Relaxed structures: Pt5Cd

In Pt5Cd, every Pt atom was replaced by Ni, Pd or Ir. Each began in the structure of Pt5Cd, and the atoms and the lattice relaxed within its symmetry.

Pt5Cd (P4/mmm), relaxed in optB88-vdW (SIESTA):
{"group": "P4/mmm", "cell": {"a": 2.855, "c": 12.001}, "sites": [["Cd", "1d", 0.5, 0.5, 0.5], ["Pt", "1a", 0, 0, 0], ["Pt", "2g", 0, 0, 0.3278], ["Pt", "2h", 0.5, 0.5, 0.1621]]}

Ni5Cd (P4/mmm), spin-polarized, relaxed in PBEsol (our DFT code):
{"group": "P4/mmm", "cell": {"a": 2.629, "c": 10.175}, "sites": [["Cd", "1d", 0.5, 0.5, 0.5], ["Ni", "1a", 0, 0, 0], ["Ni", "2g", 0, 0, 0.3047], ["Ni", "2h", 0.5, 0.5, 0.153]]}

Pd5Cd (P4/mmm), relaxed in PBEsol (our DFT code):
{"group": "P4/mmm", "cell": {"a": 2.83, "c": 11.358}, "sites": [["Cd", "1d", 0.5, 0.5, 0.5], ["Pd", "1a", 0, 0, 0], ["Pd", "2g", 0, 0, 0.3273], ["Pd", "2h", 0.5, 0.5, 0.1621]]}

Pd5Cd (P4/mmm), relaxed in HSE06 (our DFT code):
{"group": "P4/mmm", "cell": {"a": 2.971, "c": 10.651}, "sites": [["Cd", "1d", 0.5, 0.5, 0.5], ["Pd", "1a", 0, 0, 0], ["Pd", "2g", 0, 0, 0.3273], ["Pd", "2h", 0.5, 0.5, 0.1601]]}

Pd5Cd (P4/mmm), relaxed in optB88-vdW (SIESTA):
{"group": "P4/mmm", "cell": {"a": 2.937, "c": 11.133}, "sites": [["Cd", "1d", 0.5, 0.5, 0.5], ["Pd", "1a", 0, 0, 0], ["Pd", "2g", 0, 0, 0.3274], ["Pd", "2h", 0.5, 0.5, 0.1615]]}

Ir5Cd (P4/mmm), relaxed in PBEsol (our DFT code):
{"group": "P4/mmm", "cell": {"a": 2.736, "c": 11.834}, "sites": [["Cd", "1d", 0.5, 0.5, 0.5], ["Ir", "1a", 0, 0, 0], ["Ir", "2g", 0, 0, 0.3161], ["Ir", "2h", 0.5, 0.5, 0.1621]]}

Ir5Cd (P4/mmm), relaxed in HSE06 (our DFT code):
{"group": "P4/mmm", "cell": {"a": 2.737, "c": 11.858}, "sites": [["Cd", "1d", 0.5, 0.5, 0.5], ["Ir", "1a", 0, 0, 0], ["Ir", "2g", 0, 0, 0.3144], ["Ir", "2h", 0.5, 0.5, 0.1622]]}

Ir5Cd (P4/mmm), relaxed in optB88-vdW (SIESTA):
{"group": "P4/mmm", "cell": {"a": 2.778, "c": 11.925}, "sites": [["Cd", "1d", 0.5, 0.5, 0.5], ["Ir", "1a", 0, 0, 0], ["Ir", "2g", 0, 0, 0.3174], ["Ir", "2h", 0.5, 0.5, 0.1625]]}

Ir5Cd (P4/mmm), held on the lattice of Pt5Cd, relaxed in r2SCAN (our DFT code):
{"group": "P4/mmm", "cell": {"a": 2.816, "c": 11.96}, "sites": [["Cd", "1d", 0.5, 0.5, 0.5], ["Ir", "1a", 0, 0, 0], ["Ir", "2g", 0, 0, 0.3122], ["Ir", "2h", 0.5, 0.5, 0.1615]]}

Ir5Cd (P4/mmm), held on the lattice of Pt5Cd, relaxed in PBEsol (our DFT code):
{"group": "P4/mmm", "cell": {"a": 2.797, "c": 11.906}, "sites": [["Cd", "1d", 0.5, 0.5, 0.5], ["Ir", "1a", 0, 0, 0], ["Ir", "2g", 0, 0, 0.3132], ["Ir", "2h", 0.5, 0.5, 0.1615]]}

Ir5Cd (P4/mmm), held on the lattice of Pt5Cd, relaxed in HSE06 (our DFT code):
{"group": "P4/mmm", "cell": {"a": 2.836, "c": 11.724}, "sites": [["Cd", "1d", 0.5, 0.5, 0.5], ["Ir", "1a", 0, 0, 0], ["Ir", "2g", 0, 0, 0.312], ["Ir", "2h", 0.5, 0.5, 0.1622]]}

Ir5Cd (P4/mmm), held on the lattice of Pt5Cd, relaxed in optB88-vdW (SIESTA):
{"group": "P4/mmm", "cell": {"a": 2.855, "c": 12.0}, "sites": [["Cd", "1d", 0.5, 0.5, 0.5], ["Ir", "1a", 0, 0, 0], ["Ir", "2g", 0, 0, 0.3147], ["Ir", "2h", 0.5, 0.5, 0.162]]}
